GeSiP2 (R3m)

This crystal was built from PbSiP2 (R3m; itself made from GaAs by substitution) by replacing Pb by Ge.

How was it computed?
Structure relaxed by rev-vdW-DF2 in the program VASP.

Computing times, on virtual CPUs of a shared server
Method | k-points | One run
rev-vdW-DF2 (VASP) | 12×12×12 | 2.4 min on 1 CPU
One run is the wall time to compute the 4-atom cell from scratch, at fixed geometry with those k-points, plus any analysis of its bands, orbitals and charges, which differs between methods.

A machine-learned potential finds that this structure, once disturbed, distorts and gains at least 32 meV per atom. The formation energy's elemental references include orthorhombic P.

Where are the atoms?
data_GeSiP2
_symmetry_space_group_name_H-M 'R3m'
_symmetry_Int_Tables_number 160
_cell_length_a 3.59
_cell_length_b 3.59
_cell_length_c 25.101
_cell_angle_alpha 90
_cell_angle_beta 90
_cell_angle_gamma 120
loop_
_atom_site_label
_atom_site_fract_x
_atom_site_fract_y
_atom_site_fract_z
Si1 0 0 0.4844
P1 0 0 0.8569
P2 0 0 0.3952
Ge1 0 0 0.0135

Si has 4 P at 2.24 to 2.29 Å; Ge has 3 P at 2.40 Å.

What does the calculation predict?
Band gap (eV): rev-vdW-DF2 gives 0.89
Formation energy (eV/atom): rev-vdW-DF2 gives −0.041
Volume per atom (Å³): rev-vdW-DF2 gives 23.34
Harmonic-mean electron mass (m_e): rev-vdW-DF2 gives 0.376
Harmonic-mean hole mass (m_e): rev-vdW-DF2 gives 0.51

In rev-vdW-DF2 the gap is indirect; the valence edge is mainly P p and Ge p; the conduction edge is mainly Ge p, P s and Si s.